Relaxed structures: TaWS3Se

One point defect at a time was put into TaWS3Se: S vacancy (site 1 of 3); Se vacancy; S-on-Se antisite. The perfect cell has 24 atoms. Its lattice was held, and the atoms relaxed.

A neutral S vacancy (site 1 of 3) in TaWS3Se (P3m1), 24-atom cell, relaxed in PBE+D3(BJ) (VASP):
{"group": "P3m1", "cell": {"a": 6.52, "c": 12.175}, "sites": [["S", "1c", "2/3", "1/3", 0.6175], ["S", "1c", "2/3", "1/3", 0.8773], ["S", "3d", 0.1665, 0.3331, 0.8772], ["S", "3d", 0.1668, 0.3336, 0.6176], ["S", "3d", 0.5009, 0.0018, 0.3814], ["Se", "1a", 0, 0, 0.1171], ["Se", "3d", 0.0058, 0.5029, 0.1187], ["Ta", "1a", 0, 0, 0.747], ["Ta", "3d", 0.5, 0.0001, 0.7474], ["W", "1c", "2/3", "1/3", 0.2575], ["W", "3d", 0.1627, 0.3253, 0.2582]]}

A neutral Se vacancy in TaWS3Se (P3m1), 24-atom cell, relaxed in PBE+D3(BJ) (VASP):
{"group": "P3m1", "cell": {"a": 6.52, "c": 12.175}, "sites": [["S", "1a", 0, 0, 0.3846], ["S", "1c", "2/3", "1/3", 0.6187], ["S", "1c", "2/3", "1/3", 0.8779], ["S", "3d", 0.0075, 0.5037, 0.3797], ["S", "3d", 0.1664, 0.3327, 0.6187], ["S", "3d", 0.1668, 0.3337, 0.8784], ["Se", "3d", 0.501, 0.0019, 0.1171], ["Ta", "1a", 0, 0, 0.749], ["Ta", "3d", 0.0007, 0.5003, 0.7481], ["W", "1c", "2/3", "1/3", 0.2574], ["W", "3d", 0.1604, 0.3207, 0.2565]]}

A neutral S-on-Se antisite in TaWS3Se (P3m1), 24-atom cell, relaxed in PBE+D3(BJ) (VASP):
{"group": "P3m1", "cell": {"a": 6.52, "c": 12.175}, "sites": [["S", "1a", 0, 0, 0.1293], ["S", "1a", 0, 0, 0.3827], ["S", "1c", "2/3", "1/3", 0.6187], ["S", "1c", "2/3", "1/3", 0.8777], ["S", "3d", 0.0005, 0.5003, 0.38], ["S", "3d", 0.1665, 0.3329, 0.8783], ["S", "3d", 0.1666, 0.3332, 0.6184], ["Se", "3d", 0, 0.5, 0.1155], ["Ta", "1a", 0, 0, 0.7482], ["Ta", "3d", 0.0009, 0.5005, 0.7482], ["W", "1c", "2/3", "1/3", 0.2557], ["W", "3d", 0.165, 0.3301, 0.2556]]}
